Computed properties of YbAu2 (P6/mmm)

YbAu2 was modelled from BaAg2 (Imma) by replacing Ag by Au, then replacing Ba by Yb.

Structure relaxed by r2SCAN in the program VASP. Also run on that structure: the hybrid HSE06 (VASP). Relaxed separately: PBEsol (VASP).

Computing times, on virtual CPUs of a shared Intel Xeon server
Method | k-points | One run
r2SCAN (VASP) | 9×9×9 | 83 s on 1 CPU
PBEsol (VASP) | 9×9×9 | 24 s on 1 CPU
OFR2 (VASP) | 9×9×9 | 35 s on 1 CPU
LAK (VASP) | 9×9×9 | 1.8 min on 1 CPU
HSE06 (VASP) | 10×10×10 | 8.9 min on 16 CPUs
HSE12s (VASP) | 10×10×10 | 11 min on 16 CPUs
One run is the wall time to compute the 3-atom cell from scratch, at fixed geometry with those k-points, plus any analysis of its bands, orbitals and charges, which differs between methods. HSE06 (VASP) takes its exact exchange from every second k-point along each axis. HSE12s (VASP) takes its exact exchange from every second k-point along each axis.

r2SCAN: The 4f electrons are frozen in the core as in Yb2+, so there are no 4f levels or moments. HSE06: The 4f electrons are frozen in the core as in Yb2+, so there are no 4f levels or moments. PBEsol: The 4f electrons are frozen in the core as in Yb2+, so there are no 4f levels or moments. r2SCAN (VASP): With the Yb_2 pseudopotential, volumes can be far from those in all-electron runs with the same functional: YbO's is 5% smaller and YbF2's over 10% smaller, while YbS's is 4% larger. PBEsol (VASP): With the Yb_2 pseudopotential, volumes can be far from those in all-electron runs with the same functional: YbO's is 5% smaller and YbF2's over 10% smaller, while YbS's is 4% larger. HSE06 tends to make a metal's bands too wide and its moments too large, so a GGA is often nearer to measurement. The density of states is a broadened average over interpolated bands, and can be 20% or more from the value at the Fermi level itself.

The crystal is hexagonal (P6/mmm). Its primitive cell in POSCAR format:
YbAu2
1.0
2.3327 0 4.0404
2.3327 0 -4.0404
0 3.3854 0
Au Yb
2 1
Direct
0.6667 0.3333 0
0.3333 0.6667 0
0 0 0.5

At 0 K, PBEsol finds no imaginary vibration at the zone centre, though the machine-learned potential PET-OMat-S finds almost no stiffness against one strain.

Property | r2SCAN | HSE06 | PBEsol
Formation energy (eV/atom) | −0.945 | n/a | −0.827
Volume per atom (Å³) | 21.27 | n/a | 20.45
Bulk modulus (GPa) | 78 | n/a | 79
Density of states at E_F (states/eV per atom) | 0.25 | 0.23 | 0.26
Shear modulus (GPa) | 15 | n/a | 18
Highest phonon at Γ (cm⁻¹) | n/a | n/a | 146

It has no band gap in r2SCAN. It has none in HSE06 or HSE12s either. All-electron LDA in the program FLEUR disagrees on the density of states at E_F, giving 1.63 states/eV per atom. WC in the program ABINIT disagrees on the density of states at E_F, giving 1.40 states/eV per atom.